Relaxed structures: Sc2InAlN4

Films of Sc2InAlN4 with (11-20) faces were cut to different thicknesses. Each has the bulk's composition, and bare surfaces. The in-plane lattice was held at the bulk's, and all atoms relaxed.

Sc2InAlN4 (P3m1), relaxed in PBE (Quantum ESPRESSO):
{"group": "P3m1", "cell": {"a": 3.464, "c": 10.682}, "sites": [["Al", "1b", "1/3", "2/3", 0.0019], ["In", "1b", "1/3", "2/3", 0.4983], ["N", "1b", "1/3", "2/3", 0.1775], ["N", "1b", "1/3", "2/3", 0.7062], ["N", "1c", "2/3", "1/3", 0.4285], ["N", "1c", "2/3", "1/3", 0.9594], ["Sc", "1c", "2/3", "1/3", 0.2284], ["Sc", "1c", "2/3", "1/3", 0.7598]]}

The (11-20) surface of Sc2InAlN4 (P3m1), 3.5 Å film, relaxed in PBE (Quantum ESPRESSO):
16
Lattice="10.6823 0 0 0 5.9993 0 0 0 14.7336" pbc="T T F"
N 6.115 4.991 6.284
Sc 8.142 5.102 6.443
Sc 2.598 5.133 6.529
N 3.256 1.012 6.674
N 8.754 0.981 6.74
N 0.575 5.177 6.722
In 5.323 0.797 6.92
Al 10.53 0.804 7.07
Al 10.53 3.804 7.664
In 5.323 3.797 7.813
N 0.575 2.177 8.012
N 8.754 3.981 7.994
N 3.256 4.011 8.06
Sc 2.598 2.133 8.205
Sc 8.142 2.102 8.29
N 6.115 1.991 8.45

The (11-20) surface of Sc2InAlN4 (P3m1), 5.2 Å film, relaxed in PBE (Quantum ESPRESSO):
24
Lattice="10.6823 0 0 0 5.9993 0 0 0 16.4672" pbc="T T F"
N 6.211 4.978 6.408
N 3.141 0.97 6.508
N 8.81 1.018 6.534
Sc 2.525 5.052 6.523
Sc 8.248 5.078 6.479
In 5.243 0.808 6.582
N 0.518 5.102 6.72
Al 10.577 0.831 6.878
Sc 2.639 2.023 8.234
N 6.013 1.984 8.234
Sc 8.157 2.026 8.234
N 0.477 2.073 8.234
In 5.45 4.042 8.234
Al 10.653 4.046 8.234
N 3.197 4.065 8.234
N 8.747 4.057 8.234
Al 10.577 0.831 9.589
N 0.518 5.102 9.747
In 5.243 0.808 9.885
N 8.81 1.018 9.934
Sc 2.525 5.052 9.944
N 3.141 0.97 9.959
Sc 8.248 5.078 9.988
N 6.211 4.978 10.059

The (11-20) surface of Sc2InAlN4 (P3m1), 6.9 Å film, relaxed in PBE (Quantum ESPRESSO):
32
Lattice="10.6823 0 0 0 5.9993 0 0 0 18.2008" pbc="T T F"
N 6.217 4.992 6.353
Sc 2.521 5.043 6.489
Sc 8.256 5.068 6.451
In 5.241 0.809 6.633
N 3.139 0.955 6.552
N 8.826 0.987 6.579
N 0.541 5.107 6.803
Al 10.571 0.809 7.029
In 5.406 4.018 8.093
Sc 2.625 2.021 8.242
N 6.037 1.984 8.222
Sc 8.164 2.03 8.216
N 3.191 4.038 8.156
N 8.745 4.047 8.188
Al 10.643 4.023 8.231
N 0.464 2.064 8.31
N 0.464 5.064 9.891
N 3.191 1.038 10.045
N 8.745 1.047 10.013
Al 10.643 1.023 9.969
Sc 2.625 5.021 9.959
N 6.037 4.983 9.979
Sc 8.164 5.03 9.984
In 5.406 1.019 10.108
Al 10.571 3.808 11.172
N 0.541 2.107 11.398
In 5.241 3.808 11.568
N 3.139 3.954 11.649
N 8.826 3.987 11.622
Sc 2.521 2.043 11.712
N 6.217 1.992 11.847
Sc 8.256 2.068 11.75

The (11-20) surface of Sc2InAlN4 (P3m1), 8.7 Å film, relaxed in PBE (Quantum ESPRESSO):
40
Lattice="10.6823 0 0 0 5.9993 0 0 0 19.9344" pbc="T T F"
N 6.237 4.99 6.354
N 3.126 0.946 6.502
Sc 2.51 5.026 6.509
Sc 8.274 5.061 6.452
In 5.228 0.795 6.562
N 8.858 0.98 6.56
N 0.552 5.094 6.881
Al 10.584 0.798 7.066
N 6.027 1.988 8.148
In 5.416 4.035 8.118
Sc 2.625 2.016 8.201
Sc 8.154 2.024 8.179
N 3.194 4.037 8.187
N 8.743 4.031 8.194
Al 10.639 4.02 8.327
N 0.473 2.06 8.359
N 3.162 1.02 9.967
In 5.366 1.008 9.967
Al 10.632 1.044 9.967
N 8.737 1.058 9.967
N 0.413 5.025 9.967
Sc 2.592 5.018 9.967
N 6.079 4.98 9.967
Sc 8.209 5.032 9.967
N 0.473 2.06 11.575
Al 10.639 4.02 11.607
Sc 2.625 2.016 11.733
N 3.194 4.037 11.747
N 8.743 4.031 11.74
N 6.027 1.988 11.787
Sc 8.154 2.024 11.756
In 5.416 4.035 11.816
Al 10.584 0.798 12.868
N 0.552 5.094 13.053
In 5.228 0.795 13.373
N 3.126 0.946 13.432
N 8.858 0.98 13.375
Sc 2.51 5.026 13.426
Sc 8.274 5.061 13.482
N 6.237 4.99 13.581
